Gd2Ir2RhAl9 (Cmcm)

The starting structure is that of Ca2Ir3Al9 (Cmcm), with Ca replaced by Gd, and the Ir on one of its sites replaced by Rh.

Method
VASP relaxed the atoms and the lattice in PBE+U, with PBE PAW potentials (Al, Rh_pv, Gd, Ir), a 520 eV cutoff, Gaussian smearing of 0.1 eV, U = 6 eV on Gd f and 4×4×3 k-points along the computed cell's own vectors. The spins are collinear and spin–orbit coupling is left out, so no moment has an orbital part. An atom's moment is the part within a sphere round it, so the atoms' moments needn't add up to the cell's. In a test, a search of spin orders like the one below ended with antiparallel spins for three in four known antiferromagnets, and with parallel ones for seven in eight ferromagnets.

Computing times, on virtual CPUs of a shared server
Method | k-points | Work | Runs | Total CPU time
PBE+U (VASP) | 4×4×3 | 1 cell of 28 atoms, relaxed | 6 | 14 h
A total includes any relaxation, mostly from another method's geometry, and further runs for band edges, spin states, other properties or references, whose cells and meshes can differ.

The PBE+U formation energy is against the pure elements, each relaxed by the same method, and has no fitted corrections. In a test on known compounds, such values lay typically 0.05 eV per atom from measured enthalpies, and over 0.18 in one case of ten. It doesn't show whether the crystal is stable against other compounds.

Structure
The crystal is orthorhombic (Cmcm). Its 28-atom cell in POSCAR format:
Gd2Ir2RhAl9
1.0
6.5358 -3.8151 0
6.5358 3.8151 0
0 0 9.5293
Al Rh Gd Ir
18 2 4 4
Direct
0.9982 0.3349 0.0739
0.0018 0.6651 0.5739
0.3349 0.9982 0.9261
0.6651 0.0018 0.4261
0.0018 0.6651 0.9261
0.9982 0.3349 0.4261
0.6651 0.0018 0.0739
0.3349 0.9982 0.5739
0.6607 0.5477 0.25
0.3393 0.4523 0.75
0.5477 0.6607 0.75
0.4523 0.3393 0.25
0.6667 0.3333 0.5496
0.3333 0.6667 0.0496
0.3333 0.6667 0.4504
0.6667 0.3333 0.9504
0.8725 0.1275 0.25
0.1275 0.8725 0.75
0 0 0
0 0 0.5
0.0042 0.6703 0.25
0.9958 0.3297 0.75
0.6703 0.0042 0.75
0.3297 0.9958 0.25
0.3282 0.3282 0
0.6718 0.6718 0.5
0.6718 0.6718 0
0.3282 0.3282 0.5

Spin moments in μB, in the same order of atoms:
PBE+U: 0.00 0.00 0.00 0.00 0.00 0.00 0.00 0.00 0.00 0.00 0.00 0.00 0.00 0.00 0.00 0.00 0.00 0.00 0.00 0.00 6.93 6.93 −6.93 −6.93 0.00 0.00 0.00 0.00

Results
Net spin moment of the 28-atom cell: PBE+U gives 0.00 μB
Formation energy: PBE+U gives −0.836 eV/atom
Volume: PBE+U gives 16.97 Å³ per atom

In PBE+U the state given has antiparallel spins that cancel, and no gap or one of under 0.1 eV. Its spins started with sizes of 7 μB on Gd. The crystal was first relaxed from a start with parallel spins, and two other patterns of signs were then tried at that geometry. The lower lay 3 meV per atom of Gd below the first state, so it was relaxed in its turn and is the one given. The first had parallel spins, with a net moment of 28.71 μB for this cell. So small a difference leaves the true order open. The relaxation kept the symmetry of the atoms and their starting spins. Any distortions of under 0.02 Å were then averaged out.